Relaxed structures: GeSi3

In GeSi3, every Ge atom was replaced by C or Sn. Each began in the structure of GeSi3, and the atoms and the lattice relaxed within its symmetry.

GeSi3 (Pmmn), relaxed in AM05 (VASP):
{"group": "Pmmn", "origin": 2, "cell": {"a": 3.885, "b": 7.769, "c": 5.476}, "sites": [["Ge", "2a", 0.25, 0.25, 0.6224], ["Si", "2b", 0.25, 0.75, 0.6326], ["Si", "4e", 0.25, 0.5016, 0.8776]]}

GeSi3 (Pmmn), relaxed in SCAN0 (VASP):
{"group": "Pmmn", "origin": 2, "cell": {"a": 3.856, "b": 7.709, "c": 5.466}, "sites": [["Ge", "2a", 0.25, 0.25, 0.6228], ["Si", "2b", 0.25, 0.75, 0.6319], ["Si", "4e", 0.25, 0.5016, 0.8774]]}

CSi3 (Pmmn), relaxed in HSE06 (our DFT code):
{"group": "Pmmn", "origin": 2, "cell": {"a": 3.412, "b": 6.992, "c": 4.941}, "sites": [["C", "2a", 0.25, 0.25, 0.6503], ["Si", "2b", 0.25, 0.75, 0.5582], ["Si", "4e", 0.25, 0.0169, 0.8484]]}

SnSi3 (Pmmn), relaxed in AM05 (VASP):
{"group": "Pmmn", "origin": 2, "cell": {"a": 4.028, "b": 8.072, "c": 5.724}, "sites": [["Si", "2b", 0.25, 0.75, 0.6625], ["Si", "4e", 0.25, 0.5067, 0.887], ["Sn", "2a", 0.25, 0.25, 0.6128]]}

SnSi3 (Pmmn), relaxed in SCAN0 (VASP):
{"group": "Pmmn", "origin": 2, "cell": {"a": 4.001, "b": 8.017, "c": 5.715}, "sites": [["Si", "2b", 0.25, 0.75, 0.6617], ["Si", "4e", 0.25, 0.5068, 0.8867], ["Sn", "2a", 0.25, 0.25, 0.6133]]}

SnSi3 (Pmmn), held on the lattice of GeSi3, relaxed in r2SCAN (our DFT code):
{"group": "Pmmn", "origin": 2, "cell": {"a": 3.888, "b": 7.775, "c": 5.485}, "sites": [["Si", "2b", 0.25, 0.75, 0.6628], ["Si", "4e", 0.25, 0.5066, 0.888], ["Sn", "2a", 0.25, 0.25, 0.6139]]}

SnSi3 (Pmmn), held on the lattice of GeSi3, relaxed in PBEsol (GPAW):
{"group": "Pmmn", "origin": 2, "cell": {"a": 3.892, "b": 7.782, "c": 5.485}, "sites": [["Si", "2b", 0.25, 0.75, 0.6626], ["Si", "4e", 0.25, 0.5063, 0.888], ["Sn", "2a", 0.25, 0.25, 0.6142]]}

SnSi3 (Pmmn), held on the lattice of GeSi3, relaxed in HSE06 (our DFT code):
{"group": "Pmmn", "origin": 2, "cell": {"a": 3.888, "b": 7.775, "c": 5.486}, "sites": [["Si", "2b", 0.25, 0.75, 0.6627], ["Si", "4e", 0.25, 0.5064, 0.8879], ["Sn", "2a", 0.25, 0.25, 0.6137]]}
